Crystal record: Sn4SSe2Te (P4mm)

Sn4SSe2Te was derived from Pb4SSe2Te (P4mm; itself made from Pb4SSe3 by substitution) by replacing Pb by Sn.

Method
VASP relaxed the cell in PBEsol, with PBE PAW potentials (S, Se, Sn_d, Te), a 500 eV cutoff, Gaussian smearing of 0.1 eV. A copy was also relaxed with the machine-learned potential PET-MAD-S 1.6 and r2SCAN (GPAW).

Computing times, on virtual CPUs of a shared Intel Xeon server
Method | k-points | One run
PBEsol (VASP) | 8×8×3 | not given
r2SCAN (GPAW) | 8×8×3 | 4.2 min on 8 CPUs
mTASK (VASP) | 8×8×3 | not given
HSE06 (VASP) | 5×5×2 | not given
PET-MAD-S 1.6 | n/a | under 1 s on 1 CPU
One run is the wall time to compute the 8-atom cell from scratch, at fixed geometry with those k-points, plus any analysis of its bands, orbitals and charges, which differs between methods.

A machine-learned potential finds that this structure, once disturbed, distorts and gains at least 10 meV per atom. The formation energy's elemental references include the S8 molecule.

Structure
{"space_group": "P4mm (No. 99)", "abc_angstrom": [4.245, 4.245, 12.091], "angles": [90, 90, 90], "sites": [["S", "1a", 0, 0, 0.5037], ["Se", "1b", 0.5, 0.5, 0.2552], ["Se", "1a", 0, 0, 0.0115], ["Te", "1b", 0.5, 0.5, 0.7557], ["Sn", "1a", 0, 0, 0.2458], ["Sn", "1b", 0.5, 0.5, 0.0093], ["Sn", "1a", 0, 0, 0.7262], ["Sn", "1b", 0.5, 0.5, 0.4926]]}

Properties
Property | Method and value
Formation energy (eV/atom) | PBEsol gives −0.375, PET-MAD-S 1.6 gives −0.361, r2SCAN gives −0.340
Volume per atom (Å³) | PBEsol gives 27.24, PET-MAD-S 1.6 gives 28.94, r2SCAN gives 28.38
Highest TO phonon at Γ (cm⁻¹) | PBEsol gives 199, PET-MAD-S 1.6 gives 223

It has no band gap in PBEsol.

Stability
The polar vibrations of monochalcogenides of Ge, Sn or Pb are sensitive to the pseudopotential, the basis and, with a narrow gap or none, the k-mesh. Under one functional, two programs can differ on them by tens of cm⁻¹, and even on whether the cell is stable, so a difference between methods needn't come from the functional. At 0 K, PBEsol finds it unstable, with imaginary vibration at the zone centre (down to 69i cm⁻¹).